Relaxed structures: Ga3Al3P4As2

One point defect at a time was put into Ga3Al3P4As2: Al vacancy (site 3 of 3); Ga vacancy (next to 4 P); Al interstitial. The perfect cell has 24 atoms. Its lattice was held, and the atoms relaxed.

Ga3Al3P4As2 (Pm), relaxed in r2SCAN:
{"group": "Pm", "cell": {"a": 6.775, "b": 3.916, "c": 9.581, "beta": 90.06}, "sites": [["Al", "1a", 0.3407, 0, 0.6664], ["Al", "1b", 0.5072, 0.5, 0.998], ["Al", "1b", 0.8261, 0.5, 0.661], ["As", "1a", 0.9993, 0, 0.7473], ["As", "1b", 0.1689, 0.5, 0.0865], ["Ga", "1a", 0.6658, 0, 0.3311], ["Ga", "1a", 0.9933, 0, 0.0027], ["Ga", "1b", 0.1669, 0.5, 0.3411], ["P", "1a", 0.3358, 0, 0.4191], ["P", "1a", 0.6647, 0, 0.0832], ["P", "1b", 0.501, 0.5, 0.7498], ["P", "1b", 0.8304, 0.5, 0.4138]]}

Ga3Al3P4As2 (Pm), relaxed in PBEsol:
{"group": "Pm", "cell": {"a": 6.762, "b": 3.91, "c": 9.565, "beta": 90.07}, "sites": [["Al", "1a", 0.341, 0, 0.6663], ["Al", "1b", 0.5075, 0.5, 0.9979], ["Al", "1b", 0.8258, 0.5, 0.6606], ["As", "1a", 0.9993, 0, 0.7475], ["As", "1b", 0.1688, 0.5, 0.0868], ["Ga", "1a", 0.6657, 0, 0.3311], ["Ga", "1a", 0.9931, 0, 0.0029], ["Ga", "1b", 0.1669, 0.5, 0.3415], ["P", "1a", 0.3359, 0, 0.4189], ["P", "1a", 0.6648, 0, 0.0834], ["P", "1b", 0.5009, 0.5, 0.7498], ["P", "1b", 0.8302, 0.5, 0.4133]]}

A neutral Al vacancy (site 3 of 3) in Ga3Al3P4As2 (Pm), 24-atom cell, spin-polarized, relaxed in r2SCAN:
23
Lattice="-6.7751 3.916 -0.0033 6.7751 3.916 0.0033 -0.0047 3.916 -9.5811" pbc="T T T"
Al -3.331 5.873 -9.533
Al -3.331 9.79 -9.533
As 0.017 3.916 -7.161
P -3.397 5.877 -7.184
P 3.378 5.871 -7.181
As 0.002 7.832 -7.168
Al 2.322 7.832 -6.4
Al -1.209 5.893 -6.342
Al 5.567 5.855 -6.338
P -1.155 5.873 -3.974
P 5.62 5.875 -3.971
P 2.274 7.832 -4.025
P 2.259 3.916 -3.934
Ga -5.655 5.86 -3.294
Ga 1.12 5.888 -3.29
Ga -2.268 3.916 -3.174
Ga 4.515 3.916 -3.184
As 1.155 1.963 -0.833
P -2.273 3.916 -0.802
P 4.513 3.916 -0.808
As 1.155 5.869 -0.833
Ga -0.05 3.916 -0.031
Ga 6.737 3.916 -0.004

A neutral Al vacancy (site 3 of 3) in Ga3Al3P4As2 (Pm), 24-atom cell, spin-polarized, relaxed in PBEsol (doubtful):
23
Lattice="-6.762 3.9104 -0.0041 6.762 3.9104 0.0041 -0.0058 3.9104 -9.5654" pbc="T T T"
Al -3.323 5.862 -9.49
Al -3.323 9.779 -9.49
As 0.153 3.91 -7.104
P 3.328 5.814 -7.129
P -3.434 5.917 -7.134
As -0.009 7.821 -7.141
Al 2.324 7.821 -6.383
Al -1.218 5.852 -6.332
Al 5.544 5.879 -6.327
P 2.248 3.91 -4.108
P -1.158 5.864 -3.958
P 5.604 5.867 -3.954
P 2.256 7.821 -4.004
Ga 1.131 5.839 -3.312
Ga -5.631 5.892 -3.316
Ga -2.274 3.91 -3.168
Ga 4.459 3.91 -3.199
As 1.161 1.97 -0.839
P -2.276 3.91 -0.793
P 4.51 3.91 -0.795
As 1.161 5.85 -0.839
Ga -0.057 3.91 -0.02
Ga 6.744 3.91 0.002

A neutral Ga vacancy (next to 4 P) in Ga3Al3P4As2 (Pm), 24-atom cell, relaxed in r2SCAN:
23
Lattice="-6.7751 3.916 -0.0033 6.7751 3.916 0.0033 -0.0047 3.916 -9.5811" pbc="T T T"
As -0.012 3.916 -7.174
P -3.378 5.864 -7.189
P 3.397 5.884 -7.186
As -0.006 7.832 -7.154
Al -4.452 7.832 -6.403
Al 2.307 7.832 -6.372
Al -1.187 5.88 -6.299
Al 5.588 5.868 -6.296
P 2.172 3.916 -4.052
P 2.267 7.832 -4
P -1.164 5.858 -3.945
P 5.611 5.89 -3.942
Ga -5.67 5.864 -3.261
Ga 1.105 5.884 -3.257
Ga -2.269 3.916 -3.155
As 1.166 1.962 -0.818
P -2.268 3.916 -0.784
P 4.538 3.916 -0.84
As 1.166 5.87 -0.818
Ga 6.722 3.916 -0.066
Al -3.299 1.925 -0.007
Ga -0.039 3.916 -0.028
Al -3.299 5.907 -0.007

A neutral Ga vacancy (next to 4 P) in Ga3Al3P4As2 (Pm), 24-atom cell, relaxed in PBEsol:
23
Lattice="-6.762 3.9104 -0.0041 6.762 3.9104 0.0041 -0.0058 3.9104 -9.5654" pbc="T T T"
P -3.366 5.853 -7.187
P 3.396 5.878 -7.183
As -0.012 3.91 -7.149
As -0.005 7.821 -7.141
Al -4.432 7.821 -6.376
Al 2.309 7.821 -6.353
Al -1.191 5.874 -6.257
Al 5.571 5.857 -6.253
P 2.26 3.91 -4.006
P 2.261 7.821 -3.984
P 5.567 5.825 -3.894
P -1.195 5.906 -3.898
Ga -5.662 5.874 -3.274
Ga 1.1 5.857 -3.27
Ga -2.253 3.91 -3.164
P 4.522 3.91 -0.966
As 1.161 1.953 -0.823
P -2.27 3.91 -0.791
As 1.161 5.868 -0.823
Ga 6.668 3.91 -0.056
Ga -0.05 3.91 -0.026
Al 3.479 5.812 -0.016
Al -3.283 5.919 -0.02

A neutral Al interstitial in Ga3Al3P4As2 (Pm), 24-atom cell, relaxed in r2SCAN:
25
Lattice="-6.7751 3.916 -0.0033 6.7751 3.916 0.0033 -0.0047 3.916 -9.5811" pbc="T T T"
Al -3.268 5.988 -9.575
Ga -0.892 5.744 -8.702
P -3.358 5.977 -7.166
P 3.39 5.994 -7.233
As 0.048 3.962 -7.134
As 0.019 7.969 -7.149
Al 2.366 4.029 -6.415
Al 2.332 7.946 -6.402
Al 5.556 5.976 -6.332
Al -1.167 5.988 -6.171
P 2.304 3.995 -4.082
P 2.295 7.932 -4.052
P 5.62 5.984 -3.984
P -1.114 5.983 -3.877
Ga 1.135 2.057 -3.371
Ga 1.198 5.951 -3.381
Ga -2.264 4.02 -3.204
Ga 4.508 4.035 -3.2
As 1.314 5.803 -0.959
As 1.203 2.052 -0.921
P -2.271 4.056 -0.853
P 4.532 3.983 -0.849
Ga 0.097 7.69 -0.295
Al -0.037 4.043 -0.079
Al 3.457 2.07 -0.021

A neutral Al interstitial in Ga3Al3P4As2 (Pm), 24-atom cell, relaxed in PBEsol:
25
Lattice="-6.762 3.9104 -0.0041 6.762 3.9104 0.0041 -0.0058 3.9104 -9.5654" pbc="T T T"
Ga -0.929 5.794 -8.691
P -3.338 5.961 -7.167
P 3.378 5.979 -7.22
As 0.051 3.943 -7.15
As 0.018 7.949 -7.138
Al 2.367 4.012 -6.403
Al 2.337 7.933 -6.394
Al 5.539 5.961 -6.317
Al -1.155 5.955 -6.145
P 2.305 3.977 -4.067
P 5.611 5.974 -3.97
P 2.299 7.932 -4.047
P -1.122 5.971 -3.85
Ga 1.129 2.051 -3.357
Ga 1.195 5.948 -3.437
Ga -2.259 4.003 -3.191
Ga 4.501 4.036 -3.182
As 1.302 5.816 -1.015
As 1.19 2.044 -0.906
P -2.259 4.035 -0.839
P 4.537 3.985 -0.829
Ga 0.102 7.679 -0.239
Al -0.013 4.071 -0.087
Al -3.3 2.06 -0.006
Al 3.456 2.064 -0.019
